TiNb2MoN4 (P2/m)

The starting structure is that of MoN (P6_3/mmc), with 1/2 of the Mo replaced by Nb and 1/4 of the Mo replaced by Ti in one ordered arrangement.

How was it computed?
We optimised the atoms and lattice with plane-wave PBEsol in VASP, keeping the symmetry. For comparison we relaxed it with the machine-learned potential PET-OMat-S.

Computing times, on virtual CPUs of a shared server
Method | k-points | One run
PBEsol (VASP) | 8×13×7 | 3.9 min on 2 CPUs
LAK (VASP) | 8×13×7 | 5.3 min on 6 CPUs
PET-OMat-S | n/a | under 1 s on 1 CPU
One run is the wall time to compute the 8-atom cell from scratch, at fixed geometry with those k-points, plus any analysis of its bands, orbitals and charges, which differs between methods.

The density of states is a broadened average over interpolated bands, and can be 20% or more from the value at the Fermi level itself.

Where are the atoms?
{"space_group": "P2/m (No. 10)", "abc_angstrom": [4.962, 2.883, 5.67], "angles": [90, 90.07, 90], "sites": [["N", "2n", 0.1645, 0.5, 0.7566], ["N", "2m", 0.3335, 0, 0.2485], ["Ti", "1a", 0, 0, 0], ["Nb", "1c", 0, 0, 0.5], ["Nb", "1e", 0.5, 0.5, 0], ["Mo", "1h", 0.5, 0.5, 0.5]]}

What does the calculation predict?
Formation energy (eV/atom): PBEsol gives −1.208, PET-OMat-S gives −0.956
Volume per atom (Å³): PBEsol gives 10.14, PET-OMat-S gives 10.57
Bulk modulus (GPa): PET-OMat-S gives 292
Density of states at E_F (states/eV per atom): PBEsol gives 0.28

It has no band gap in PBEsol, and the states at the Fermi level are mainly Nb d, Mo d and Ti d.

What is known of its stability?
At 0 K, PET-OMat-S finds it unstable, with imaginary vibration in a supercell of 32 atoms (down to 51i cm⁻¹).